Relaxed structures: HgIn2Se4

In HgIn2Se4, a fraction x of the In atoms was replaced by Al. Every composition used one cell of 14 atoms with 4 of these sites, and the atoms and the lattice relaxed.

HgIn2Se4 (C2), relaxed in PW91 (SIESTA):
{"group": "C2", "cell": {"a": 8.464, "b": 11.832, "c": 5.987, "beta": 134.97}, "sites": [["Hg", "2a", 0, 0.0002, 0], ["In", "2a", 0, 0.4999, 0], ["In", "2b", 0, 0.75, 0.5], ["Se", "4c", 0.2213, 0.3607, 0.9527], ["Se", "4c", 0.2313, 0.1393, 0.5104]]}

Hg2AlIn3Se8 (C2), relaxed in PBEsol (VASP):
{"group": "C2", "cell": {"a": 8.177, "b": 11.471, "c": 8.184, "beta": 90.06}, "sites": [["Al", "2a", 0, 0.5013, 0], ["Hg", "2a", 0, 0.0016, 0], ["Hg", "2b", 0, 0.4976, 0.5], ["In", "2b", 0, 0.9996, 0.5], ["In", "4c", 0.2454, 0.2499, 0.2451], ["Se", "4c", 0.0193, 0.6315, 0.2316], ["Se", "4c", 0.0343, 0.1418, 0.7445], ["Se", "4c", 0.2312, 0.3709, 0.9748], ["Se", "4c", 0.2436, 0.8559, 0.4729]]}

Hg2AlIn3Se8 (C2), relaxed in PW91 (SIESTA):
{"group": "C2", "cell": {"a": 8.361, "b": 11.744, "c": 8.368, "beta": 90.01}, "sites": [["Al", "2a", 0, 0.501, 0], ["Hg", "2a", 0, 0.0024, 0], ["Hg", "2b", 0, 0.4973, 0.5], ["In", "2b", 0, 0.9996, 0.5], ["In", "4c", 0.2461, 0.25, 0.2437], ["Se", "4c", 0.0172, 0.6298, 0.2302], ["Se", "4c", 0.0317, 0.1412, 0.744], ["Se", "4c", 0.2304, 0.3724, 0.9764], ["Se", "4c", 0.243, 0.8565, 0.476]]}

HgAlInSe4 (C2), relaxed in PW91 (SIESTA):
{"group": "C2", "cell": {"a": 8.532, "b": 11.136, "c": 6.034, "beta": 134.98}, "sites": [["Al", "2b", 0, 0.75, 0.5], ["Hg", "2a", 0, 0, 0], ["In", "2a", 0, 0.4999, 0], ["Se", "4c", 0.2424, 0.3535, 0.49], ["Se", "4c", 0.2474, 0.6466, 0.0049]]}

Hg2Al3InSe8 (C2), relaxed in PW91 (SIESTA):
{"group": "C2", "cell": {"a": 8.295, "b": 11.249, "c": 8.301, "beta": 90.01}, "sites": [["Al", "2a", 0, 0.4977, 0], ["Al", "4c", 0.2457, 0.7498, 0.2438], ["Hg", "4c", 0.2488, 0.7503, 0.7536], ["In", "2b", 0, 0.0018, 0.5], ["Se", "4c", 0.0196, 0.8868, 0.2225], ["Se", "4c", 0.0222, 0.3846, 0.7483], ["Se", "4c", 0.225, 0.6204, 0.4788], ["Se", "4c", 0.2462, 0.1083, 0.9796]]}

HgAl2Se4 (C2), relaxed in PW91 (SIESTA):
{"group": "C2", "cell": {"a": 8.302, "b": 10.944, "c": 5.871, "beta": 134.99}, "sites": [["Al", "2a", 0, 0.5, 0], ["Al", "2b", 0, 0.75, 0.5], ["Hg", "2a", 0, 0, 0], ["Se", "4c", 0.2248, 0.3607, 0.9911], ["Se", "4c", 0.2337, 0.6393, 0.4585]]}
